Relaxed structures: TaWS3Se

In TaWS3Se, every Ta atom was replaced by V or Nb. Each began in the structure of TaWS3Se, and the atoms and the lattice relaxed within its symmetry.

TaWS3Se (P3m1), relaxed in PBE+D3(BJ) (VASP):
{"group": "P3m1", "cell": {"a": 3.259, "c": 12.177}, "sites": [["S", "1b", "1/3", "2/3", 0.6181], ["S", "1c", "2/3", "1/3", 0.1222], ["S", "1c", "2/3", "1/3", 0.3818], ["Se", "1b", "1/3", "2/3", 0.8829], ["Ta", "1b", "1/3", "2/3", 0.2522], ["W", "1c", "2/3", "1/3", 0.7427]]}

TaWS3Se (P3m1), relaxed in LDA (Quantum ESPRESSO):
{"group": "P3m1", "cell": {"a": 3.229, "c": 12.102}, "sites": [["S", "1b", "1/3", "2/3", 0.6183], ["S", "1c", "2/3", "1/3", 0.1226], ["S", "1c", "2/3", "1/3", 0.3816], ["Se", "1b", "1/3", "2/3", 0.8825], ["Ta", "1b", "1/3", "2/3", 0.2522], ["W", "1c", "2/3", "1/3", 0.7428]]}

VWS3Se (P3m1), spin-polarized, relaxed in PBE+D3(BJ) (VASP):
{"group": "P3m1", "cell": {"a": 3.182, "c": 11.97}, "sites": [["S", "1b", "1/3", "2/3", 0.6132], ["S", "1c", "2/3", "1/3", 0.1297], ["S", "1c", "2/3", "1/3", 0.375], ["Se", "1b", "1/3", "2/3", 0.8874], ["V", "1b", "1/3", "2/3", 0.2525], ["W", "1c", "2/3", "1/3", 0.7423]]}

NbWS3Se (P3m1), relaxed in LDA (Quantum ESPRESSO):
{"group": "P3m1", "cell": {"a": 3.231, "c": 12.053}, "sites": [["Nb", "1b", "1/3", "2/3", 0.2521], ["S", "1b", "1/3", "2/3", 0.618], ["S", "1c", "2/3", "1/3", 0.1218], ["S", "1c", "2/3", "1/3", 0.3821], ["Se", "1b", "1/3", "2/3", 0.8831], ["W", "1c", "2/3", "1/3", 0.7429]]}

VWS3Se (P3m1), held on the lattice of TaWS3Se, spin-polarized, relaxed in PBE+D3(BJ) (VASP):
{"group": "P3m1", "cell": {"a": 3.259, "c": 12.177}, "sites": [["S", "1b", "1/3", "2/3", 0.6177], ["S", "1c", "2/3", "1/3", 0.1326], ["S", "1c", "2/3", "1/3", 0.3717], ["Se", "1b", "1/3", "2/3", 0.8831], ["V", "1b", "1/3", "2/3", 0.2524], ["W", "1c", "2/3", "1/3", 0.7425]]}
